Relaxed structures: MgZn2S3

Biaxial strain was applied to MgZn2S3 in the (0001) plane. Positive strain is tensile. Indices refer to the conventional cell of the ordered crystal (P3m1). On the cubic axes of the simpler crystal in which Mg and Zn aren't told apart, (0001) is of the type {111}. The atoms and the rest of the lattice relaxed, so that the only stress is the imposed one.

MgZn2S3 (P3m1), relaxed in LDA (GPAW):
{"group": "P3m1", "cell": {"a": 3.8, "c": 9.371}, "sites": [["Mg", "1a", 0, 0, 0.0012], ["S", "1a", 0, 0, 0.26], ["S", "1b", "1/3", "2/3", 0.5832], ["S", "1c", "2/3", "1/3", 0.9054], ["Zn", "1b", "1/3", "2/3", 0.3391], ["Zn", "1c", "2/3", "1/3", 0.6611]]}

MgZn2S3 (P3m1), +1% biaxial strain in the (0001) plane, relaxed in LDA (GPAW):
{"group": "P3m1", "cell": {"a": 3.838, "c": 9.305}, "sites": [["Mg", "1a", 0, 0, 0.0001], ["S", "1a", 0, 0, 0.2608], ["S", "1b", "1/3", "2/3", 0.5842], ["S", "1c", "2/3", "1/3", 0.9067], ["Zn", "1b", "1/3", "2/3", 0.3379], ["Zn", "1c", "2/3", "1/3", 0.6603]]}

MgZn2S3 (P3m1), +2% biaxial strain in the (0001) plane, relaxed in LDA (GPAW):
{"group": "P3m1", "cell": {"a": 3.876, "c": 9.242}, "sites": [["Mg", "1a", 0, 0, 0.9989], ["S", "1a", 0, 0, 0.2616], ["S", "1b", "1/3", "2/3", 0.5851], ["S", "1c", "2/3", "1/3", 0.908], ["Zn", "1b", "1/3", "2/3", 0.3369], ["Zn", "1c", "2/3", "1/3", 0.6596]]}

MgZn2S3 (P3m1), +3% biaxial strain in the (0001) plane, relaxed in LDA (GPAW):
{"group": "P3m1", "cell": {"a": 3.914, "c": 9.18}, "sites": [["Mg", "1a", 0, 0, 0.9977], ["S", "1a", 0, 0, 0.2623], ["S", "1b", "1/3", "2/3", 0.586], ["S", "1c", "2/3", "1/3", 0.9093], ["Zn", "1b", "1/3", "2/3", 0.3358], ["Zn", "1c", "2/3", "1/3", 0.659]]}

MgZn2S3 (P3m1), +3% biaxial strain in the (0001) plane, other dimensions held, relaxed in LDA (GPAW):
{"group": "P3m1", "cell": {"a": 3.914, "c": 9.37}, "sites": [["Mg", "1a", 0, 0, 0.9987], ["S", "1a", 0, 0, 0.2613], ["S", "1b", "1/3", "2/3", 0.5847], ["S", "1c", "2/3", "1/3", 0.9074], ["Zn", "1b", "1/3", "2/3", 0.3377], ["Zn", "1c", "2/3", "1/3", 0.6602]]}
